Crystal record: K4H3Br (Pm-3m)

This crystal was modelled from KBr (Fm-3m) by replacing 75% of the Br by H in an ordered pattern.

PBEsol: plane-wave DFT (VASP), gave the structure
HSE06@PBE: hybrid DFT (GPAW), at the PBEsol geometry
PET-OMAD-S: machine-learned potential, relaxed for itself
rSCAN: meta-GGA DFT (VASP), at the PBEsol geometry

Computing times, on virtual CPUs of a shared server
Method | k-points | One run
PBEsol (VASP) | 4×4×4 | not given
rSCAN (VASP) | 4×4×4 | not given
HSE06@PBE (GPAW) | 2×2×2 | 20 s on 2 CPUs
PET-OMAD-S | n/a | under 1 s on 1 CPU
One run is the wall time to compute the 8-atom cell from scratch, at fixed geometry with those k-points, plus any analysis of its bands, orbitals and charges, which differs between methods.

The formation energy's elemental references include the Br2 molecule.

Property | Method and value
Band gap (eV) | PBEsol gives 3.13, HSE06@PBE gives 4.24, rSCAN gives 3.64
Formation energy (eV/atom) | PBEsol gives −0.559, PET-OMAD-S gives −0.568
Volume per atom (Å³) | PBEsol gives 27.84, PET-OMAD-S gives 28.11
Bulk modulus (GPa) | PBEsol gives 15, PET-OMAD-S gives 16
Harmonic-mean electron mass (m_e) | PBEsol gives 0.532, rSCAN gives 0.548
Mean electronic permittivity | PBEsol gives 2.76
Shear modulus (GPa) | PBEsol gives 10, PET-OMAD-S gives 9
Debye temperature from elasticity (K) | PBEsol gives 252, PET-OMAD-S gives 251

In PBEsol the gap is nearly direct in this ordered cell; the valence edge is mainly H s.

At 0 K, PBEsol finds no imaginary vibration at the zone centre. Its PBEsol energy of mixing from KBr and KH in the Fm-3m structure is +67 meV/atom.

The crystal is cubic (Pm-3m). Its primitive cell in extended XYZ format, in Å:
8
Lattice="0 6.0616 0 0 0 6.0616 6.0616 0 0" pbc="T T T"
K 0 0 0
K 3.031 0 3.031
K 3.031 3.031 0
K 0 3.031 3.031
H 3.031 3.031 3.031
H 0 3.031 0
H 0 0 3.031
Br 3.031 0 0